Relaxed structures: ScInN2

Films of ScInN2 with (110) faces were cut to different thicknesses. Each has the bulk's composition, and bare surfaces. Indices refer to the conventional cell of the ordered crystal (P4/mmm). On the cubic axes of the simpler crystal in which Sc and In aren't told apart, (110) is of the type {100}. The in-plane lattice was held at the bulk's, and all atoms relaxed.

The (110) surface of ScInN2 (P4/mmm), 4.5 Å film, relaxed in LDA (VASP):
8
Lattice="4.5697 0 0 0 4.5162 0 0 0 15.2513" pbc="T T F"
N 0 0 6.45
In 0 2.258 6.507
Sc 2.285 0 6.563
N 2.285 2.258 6.614
N 2.285 0 8.637
In 0 0 8.744
Sc 2.285 2.258 8.689
N 0 2.258 8.801

The (110) surface of ScInN2 (P4/mmm), 6.8 Å film, relaxed in LDA (VASP):
12
Lattice="4.5697 0 0 0 4.5162 0 0 0 17.5025" pbc="T T F"
N 0 0 6.46
In 0 2.258 6.46
Sc 2.285 0 6.592
N 2.285 2.258 6.584
In 0 0 8.751
N 2.285 0 8.751
N 0 2.258 8.751
Sc 2.285 2.258 8.751
Sc 2.285 0 10.91
N 2.285 2.258 10.919
N 0 0 11.043
In 0 2.258 11.043

The (110) surface of ScInN2 (P4/mmm), 9.0 Å film, relaxed in LDA (VASP):
16
Lattice="4.5697 0 0 0 4.5162 0 0 0 19.7538" pbc="T T F"
N 0 0 6.437
In 0 2.258 6.454
Sc 2.285 0 6.593
N 2.285 2.258 6.61
In 0 0 8.725
N 2.285 0 8.722
N 0 2.258 8.756
Sc 2.285 2.258 8.754
N 0 0 10.998
Sc 2.285 0 11
In 0 2.258 11.028
N 2.285 2.258 11.032
N 2.285 0 13.144
Sc 2.285 2.258 13.161
In 0 0 13.3
N 0 2.258 13.317

The (110) surface of ScInN2 (P4/mmm), 11.3 Å film, relaxed in LDA (VASP):
20
Lattice="4.5697 0 0 0 4.5162 0 0 0 22.005" pbc="T T F"
N 0 0 6.436
In 0 2.258 6.446
Sc 2.285 0 6.594
N 2.285 2.258 6.604
In 0 0 8.718
N 2.285 0 8.738
N 0 2.258 8.739
Sc 2.285 2.258 8.759
N 0 0 11.003
Sc 2.285 0 11.003
In 0 2.258 11.003
N 2.285 2.258 11.003
Sc 2.285 2.258 13.246
In 0 0 13.287
N 2.285 0 13.267
N 0 2.258 13.266
Sc 2.285 0 15.411
N 2.285 2.258 15.401
N 0 0 15.569
In 0 2.258 15.559
